Relaxed structures: KSc2F7

In KSc2F7, every Sc atom was replaced by Ga, In or La. Each began in the structure of KSc2F7, and the atoms and the lattice relaxed within its symmetry.

KSc2F7 (Cmmm), relaxed in r2SCAN:
{"group": "Cmmm", "cell": {"a": 6.525, "b": 10.59, "c": 4.043}, "sites": [["F", "2c", 0, 0.5, 0.5], ["F", "4i", 0, 0.2968, 0], ["F", "8q", 0.1893, 0.1444, 0.5], ["K", "2a", 0, 0, 0], ["Sc", "4j", 0, 0.3068, 0.5]]}

KGa2F7 (Cmmm), unstable to distortion according to a learned potential, relaxed in PBEsol (doubtful: two programs disagree under PBEsol):
{"group": "Cmmm", "cell": {"a": 6.137, "b": 10.495, "c": 3.808}, "sites": [["F", "2c", 0, 0.5, 0.5], ["F", "4i", 0, 0.3009, 0], ["F", "8q", 0.192, 0.1465, 0.5], ["Ga", "4j", 0, 0.3116, 0.5], ["K", "2a", 0, 0, 0]]}

KIn2F7 (Cmmm), relaxed in r2SCAN:
{"group": "Cmmm", "cell": {"a": 6.673, "b": 10.829, "c": 4.149}, "sites": [["F", "2c", 0, 0.5, 0.5], ["F", "4i", 0, 0.2931, 0], ["F", "8q", 0.1889, 0.1427, 0.5], ["In", "4j", 0, 0.3062, 0.5], ["K", "2a", 0, 0, 0]]}

KLa2F7 (Cmmm), unstable to distortion according to a learned potential, relaxed in PBEsol:
{"group": "Cmmm", "cell": {"a": 7.48, "b": 11.726, "c": 4.568}, "sites": [["F", "2c", 0, 0.5, 0.5], ["F", "4i", 0, 0.2667, 0], ["F", "8q", 0.1918, 0.1409, 0.5], ["K", "2a", 0, 0, 0], ["La", "4j", 0, 0.3029, 0.5]]}

KGa2F7 (Cmmm), held on the lattice of KSc2F7, relaxed in r2SCAN:
{"group": "Cmmm", "cell": {"a": 6.525, "b": 10.59, "c": 4.043}, "sites": [["F", "2c", 0, 0.5, 0.5], ["F", "4i", 0, 0.303, 0], ["F", "8q", 0.1936, 0.149, 0.5], ["Ga", "4j", 0, 0.3091, 0.5], ["K", "2a", 0, 0, 0]]}

KGa2F7 (Cmmm), held on the lattice of KSc2F7, relaxed in PBEsol:
{"group": "Cmmm", "cell": {"a": 6.507, "b": 10.585, "c": 4.035}, "sites": [["F", "2c", 0, 0.5, 0.5], ["F", "4i", 0, 0.3029, 0], ["F", "8q", 0.1927, 0.1484, 0.5], ["Ga", "4j", 0, 0.3087, 0.5], ["K", "2a", 0, 0, 0]]}
